Relaxed structures: La6SiP2Se3

One point defect at a time was put into La6SiP2Se3: P vacancy; Si-on-Se antisite (site 1 of 2); H interstitial. The perfect cell has 36 atoms. Its lattice was held, and the atoms relaxed.

La6SiP2Se3 (C2/m), relaxed in r2SCAN:
{"group": "C2/m", "cell": {"a": 18.932, "b": 4.323, "c": 8.692, "beta": 103.79}, "sites": [["La", "4i", 0.0032, 0.5, 0.2436], ["La", "4i", 0.1635, 0, 0.0916], ["La", "4i", 0.1701, 0, 0.5743], ["P", "4i", 0.168, 0.5, 0.3356], ["Se", "2c", 0, 0, 0.5], ["Se", "4i", 0.1671, 0.5, 0.832], ["Si", "2a", 0, 0, 0]]}

La6SiP2Se3 (C2/m), relaxed in PBEsol:
{"group": "C2/m", "cell": {"a": 18.639, "b": 4.262, "c": 8.554, "beta": 103.64}, "sites": [["La", "4i", 0.0031, 0.5, 0.246], ["La", "4i", 0.1646, 0, 0.0912], ["La", "4i", 0.1698, 0, 0.5751], ["P", "4i", 0.1678, 0.5, 0.3352], ["Se", "2c", 0, 0, 0.5], ["Se", "4i", 0.1668, 0.5, 0.8321], ["Si", "2a", 0, 0, 0]]}

A neutral P vacancy in La6SiP2Se3 (C2/m), 36-atom cell, relaxed in r2SCAN:
35
Lattice="2.0724 4.323 -8.4411 -9.4661 -2.1615 -0.0015 -2.0724 8.6461 8.4411" pbc="T T T"
P -4.897 4.316 -5.601
La -2.019 4.395 -4.896
Se -8.429 2.153 -4.218
La -5.43 2.162 -3.63
La -5.359 6.487 -3.593
P -2.487 6.469 -2.83
La 0.447 6.484 -2.052
La 0.442 10.805 -2.062
La -8.961 0.001 -2.028
Se -5.952 0.013 -1.427
Se -5.942 4.311 -1.43
Se -5.955 8.647 -1.418
La -2.905 8.652 -0.78
La -2.912 -0.074 -0.719
La -2.909 4.386 -0.715
Si -0.014 0.01 -0.013
Si -0.013 4.315 -0.014
Si -0.002 8.646 -0.001
La -6.558 2.17 0.78
La -6.565 6.478 0.769
La -6.556 10.806 0.78
Se -3.51 2.154 1.405
Se -3.513 6.486 1.418
Se -3.513 10.813 1.43
La -9.91 -0.001 2.055
La -9.9 4.331 2.062
La -9.907 8.638 2.057
P -6.982 4.323 2.829
P -6.975 8.653 2.841
La -4.099 8.584 3.539
La -4.111 4.317 3.597
Se -1.036 4.322 4.218
Se -1.053 8.653 4.227
La -7.437 6.484 4.838
P -4.556 6.5 5.608

A neutral P vacancy in La6SiP2Se3 (C2/m), 36-atom cell, relaxed in PBEsol:
35
Lattice="2.0292 4.2624 -8.3093 -9.3197 -2.1312 -0.0139 -2.0292 8.5248 8.3093" pbc="T T T"
P -4.828 4.256 -5.526
La -1.984 4.333 -4.827
Se -8.297 2.124 -4.162
La -5.357 2.132 -3.574
La -5.288 6.395 -3.537
P -2.45 6.379 -2.784
La -8.822 0 -2.029
La 0.446 6.394 -2.039
La 0.438 10.654 -2.049
Se -5.875 0.012 -1.413
Se -5.859 4.252 -1.414
Se -5.873 8.525 -1.403
La -2.883 8.532 -0.768
La -2.889 -0.071 -0.712
La -2.884 4.322 -0.706
Si -0.015 0.008 -0.012
Si -0.012 4.254 -0.014
Si -0.003 8.525 0
La -6.442 6.387 0.745
La -6.433 2.14 0.755
La -6.433 10.653 0.754
Se -3.445 2.12 1.381
Se -3.451 6.395 1.39
Se -3.451 10.665 1.399
La -9.759 -0.001 2.029
La -9.75 4.27 2.037
La -9.759 8.518 2.033
P -6.872 4.262 2.772
P -6.866 8.531 2.784
La -4.034 4.256 3.53
La -4.023 8.465 3.473
Se -1.014 4.261 4.152
Se -1.031 8.531 4.16
La -7.326 6.393 4.761
P -4.476 6.409 5.518

A neutral Si-on-Se antisite (site 1 of 2) in La6SiP2Se3 (C2/m), 36-atom cell, relaxed in r2SCAN:
{"group": "P-1", "cell": {"a": 9.707, "b": 9.71, "c": 12.26, "alpha": 89.56, "beta": 71.29, "gamma": 72.11}, "sites": [["La", "2i", 0.0504, 0.3271, 0.358], ["La", "2i", 0.0608, 0.3398, 0.8648], ["La", "2i", 0.1687, 0.995, 0.5804], ["La", "2i", 0.1695, 0.0061, 0.087], ["La", "2i", 0.2733, 0.6595, 0.8003], ["La", "2i", 0.2825, 0.6737, 0.3105], ["La", "2i", 0.3846, 0.3273, 0.0236], ["La", "2i", 0.395, 0.3337, 0.5302], ["La", "2i", 0.4977, 0.9953, 0.251], ["P", "2i", 0.0534, 0.3365, 0.1106], ["P", "2i", 0.2782, 0.6628, 0.5566], ["P", "2i", 0.3857, 0.3376, 0.779], ["Se", "2i", 0.053, 0.3362, 0.6127], ["Se", "2i", 0.1656, 0, 0.8353], ["Se", "2i", 0.2768, 0.6659, 0.0549], ["Se", "2i", 0.3893, 0.3366, 0.2765], ["Si", "1d", 0.5, 0, 0], ["Si", "1f", 0.5, 0, 0.5], ["Si", "2i", 0.1645, 0.0004, 0.3327]]}

A neutral Si-on-Se antisite (site 1 of 2) in La6SiP2Se3 (C2/m), 36-atom cell, relaxed in PBEsol:
{"group": "P-1", "cell": {"a": 9.557, "b": 9.56, "c": 12.076, "alpha": 89.69, "beta": 71.39, "gamma": 72.23}, "sites": [["La", "2i", 0.0504, 0.3297, 0.3583], ["La", "2i", 0.0605, 0.3393, 0.8643], ["La", "2i", 0.1672, 0.0062, 0.0858], ["La", "2i", 0.1682, 0.9948, 0.5817], ["La", "2i", 0.2737, 0.6603, 0.8009], ["La", "2i", 0.2827, 0.671, 0.3099], ["La", "2i", 0.384, 0.3302, 0.0242], ["La", "2i", 0.3937, 0.3361, 0.5304], ["La", "2i", 0.4991, 0.9949, 0.25], ["P", "2i", 0.0539, 0.336, 0.1106], ["P", "2i", 0.2781, 0.6636, 0.5564], ["P", "2i", 0.3866, 0.3369, 0.7788], ["Se", "2i", 0.054, 0.3348, 0.6122], ["Se", "2i", 0.1665, 0.0001, 0.8344], ["Se", "2i", 0.2767, 0.667, 0.0552], ["Se", "2i", 0.3894, 0.335, 0.2768], ["Si", "1d", 0.5, 0, 0], ["Si", "1f", 0.5, 0, 0.5], ["Si", "2i", 0.1646, 0.0004, 0.3329]]}

A neutral H interstitial in La6SiP2Se3 (C2/m), 36-atom cell, relaxed in r2SCAN:
37
Lattice="2.0724 4.323 -8.4411 -9.4661 -2.1615 -0.0015 -2.0724 8.6461 8.4411" pbc="T T T"
Si 1.972 4.324 -8.356
P -4.937 4.32 -5.585
La -2.056 4.322 -4.828
Se 1.006 4.317 -4.189
Se 1 8.662 -4.177
La -5.386 2.165 -3.571
La -5.388 6.478 -3.574
P -2.512 2.167 -2.81
P -2.511 6.483 -2.809
La 0.417 2.151 -2.033
La 0.417 6.482 -2.032
La 0.419 10.818 -2.025
Se -5.988 0.015 -1.398
Se -5.982 4.324 -1.393
Se -5.975 8.631 -1.397
La -2.958 0.002 -0.768
La -2.934 4.322 -0.752
La -2.933 8.645 -0.749
Si -0.028 4.316 0.026
Si -0.033 8.649 0.023
La -6.587 2.158 0.796
La -6.591 6.488 0.8
La -6.592 10.807 0.787
Se -3.54 2.166 1.442
Se -3.543 6.484 1.441
Se -3.554 10.803 1.442
La -9.939 0.026 2.103
La -9.939 4.319 2.073
La -9.94 8.624 2.096
P -7.011 4.324 2.857
P -7.012 8.648 2.858
La -4.13 4.322 3.618
La -4.132 8.648 3.619
Se -1.071 8.635 4.239
La -7.462 6.488 4.872
P -4.588 6.482 5.633
H -10.399 6.49 7.476

A neutral H interstitial in La6SiP2Se3 (C2/m), 36-atom cell, relaxed in PBEsol:
37
Lattice="2.0292 4.2624 -8.3093 -9.3197 -2.1312 -0.0139 -2.0292 8.5248 8.3093" pbc="T T T"
Si 1.937 4.265 -8.228
P -4.871 4.26 -5.509
La -2.025 4.263 -4.762
Se 0.983 4.258 -4.127
Se 0.979 8.54 -4.111
La -5.319 2.135 -3.517
La -5.318 6.388 -3.517
P -2.477 2.135 -2.764
P -2.475 6.393 -2.764
La 0.41 2.123 -2.019
La 0.413 6.391 -2.019
La 0.413 10.664 -2.009
Se -5.909 0.011 -1.385
Se -5.9 4.263 -1.378
Se -5.894 8.513 -1.381
La -2.938 0.002 -0.757
La -2.912 4.262 -0.739
La -2.91 8.523 -0.737
Si -0.028 4.257 0.026
Si -0.033 8.526 0.026
La -6.463 2.13 0.773
La -6.466 6.394 0.776
La -6.469 10.657 0.767
Se -3.475 2.132 1.414
Se -3.479 6.394 1.415
Se -3.485 10.654 1.415
La -9.789 0.028 2.078
La -9.789 4.258 2.051
La -9.79 8.501 2.07
P -6.901 4.263 2.8
P -6.904 8.526 2.8
La -4.054 4.261 3.551
La -4.058 8.526 3.551
Se -1.049 8.512 4.178
La -7.348 6.395 4.793
P -4.508 6.392 5.545
H -10.201 6.398 7.315
